Computed properties of MgTiTa2O8 (P2)

The starting structure is that of ScTaO4 (P2/c), with Sc replaced by equal parts of Mg and Ti in one ordered arrangement.

We optimised the atoms and lattice with plane-wave PBEsol, keeping the symmetry. We then ran the hybrid HSE06 on the result. For comparison we relaxed it with the machine-learned potential MACE-MPA-0.

Computing times, on virtual CPUs of a shared Intel Xeon (Granite Rapids) server
Method | k-points | One run
PBEsol | 5×4×5 | 86 s on 1 CPU
r2SCAN | 5×4×5 | 3.5 min on 2 CPUs
HSE06 | 3×3×3 | 4.6 min on 1 CPU
MACE-MPA-0 | n/a | under 1 s on 1 CPU
One run is the wall time to compute the 12-atom cell from scratch, at fixed geometry with those k-points, plus any analysis of its bands, orbitals and charges, which differs between methods.

Band gap (eV): PBEsol gives 2.81, HSE06 gives 4.44
Formation energy (eV/atom): PBEsol gives −2.969, MACE-MPA-0 gives −3.066
Volume per atom (Å³): PBEsol gives 10.93, MACE-MPA-0 gives 11.38
Bulk modulus (GPa): PBEsol gives 181, MACE-MPA-0 gives 156
Harmonic-mean hole mass (m_e): PBEsol gives 2.01
Shear modulus (GPa): PBEsol gives 81, MACE-MPA-0 gives 74

In PBEsol the gap is nearly direct; the valence edge is mainly O p; the conduction edge is mainly Ti d and Ta d.

At 0 K, PBEsol finds no imaginary vibration at the zone centre.

data_MgTiTa2O8
_symmetry_space_group_name_H-M 'P2'
_symmetry_Int_Tables_number 3
_cell_length_a 4.65
_cell_length_b 5.636
_cell_length_c 5.003
_cell_angle_alpha 90
_cell_angle_beta 90.12
_cell_angle_gamma 90
loop_
_atom_site_label
_atom_site_fract_x
_atom_site_fract_y
_atom_site_fract_z
O1 0.2369 0.8777 0.1701
O2 0.2692 0.3906 0.1545
O3 0.27 0.6233 0.6767
O4 0.2115 0.1057 0.6764
Mg1 0.5 0.3326 0.5
Ti1 0.5 0.6623 0
Ta1 0 0.1835 0
Ta2 0 0.827 0.5